Computed properties of Sc2CuGe2 (C2/m)

The starting structure is a calculated one from the Alexandria database (agm003402739).

r2SCAN: meta-GGA DFT, gave the structure
HSE06: hybrid DFT, at the r2SCAN geometry
PBEsol: plane-wave DFT, relaxed for itself
MACE-MPA-0: machine-learned potential, relaxed for itself

Computing times, on virtual CPUs of a shared AMD EPYC server
Method | k-points | One run
r2SCAN | 9×9×4 | 99 s on 1 CPU
PBEsol | 9×9×4 | 79 s on 1 CPU
r2SCAN (second run) | 9×9×4 | 72 s on 1 CPU
HSE06 | 9×9×4 | 55 s on 12 CPUs
MACE-MPA-0 | n/a | under 1 s on 1 CPU
One run is the wall time to compute the 10-atom cell from scratch, at fixed geometry with those k-points, plus any analysis of its bands, orbitals and charges, which differs between methods.

HSE06 tends to make a metal's bands too wide and its moments too large, so a GGA is often nearer to measurement. The density of states is a broadened average over interpolated bands, and can be 20% or more from the value at the Fermi level itself.

data_Sc2CuGe2
_symmetry_space_group_name_H-M 'C2/m'
_symmetry_Int_Tables_number 12
_cell_length_a 10.05
_cell_length_b 4.053
_cell_length_c 9.646
_cell_angle_alpha 90
_cell_angle_beta 117.78
_cell_angle_gamma 90
loop_
_atom_site_label
_atom_site_fract_x
_atom_site_fract_y
_atom_site_fract_z
Sc1 0.0023 0 0.3249
Sc2 0.1838 0 0.1001
Cu1 0.2823 0 0.6472
Ge1 0.3567 0 0.4278
Ge2 0.4709 0 0.116

Property | r2SCAN | HSE06 | PBEsol | MACE-MPA-0
Formation energy (eV/atom) | −0.747 | n/a | −0.751 | −0.685
Volume per atom (Å³) | 17.38 | n/a | 16.97 | 17.84
Bulk modulus (GPa) | n/a | n/a | 108 | 90
Density of states at E_F (states/eV per atom) | 0.58 | 0.46 | 0.62 | n/a
Shear modulus (GPa) | n/a | n/a | 66 | 54
Debye temperature from elasticity (K) | n/a | n/a | 431 | 395
Highest phonon at Γ (cm⁻¹) | n/a | n/a | 270 | 244

It has no band gap in r2SCAN, and the states at the Fermi level are mainly Sc d. It has none in HSE06 either.

At 0 K, PBEsol finds no imaginary vibration at the zone centre.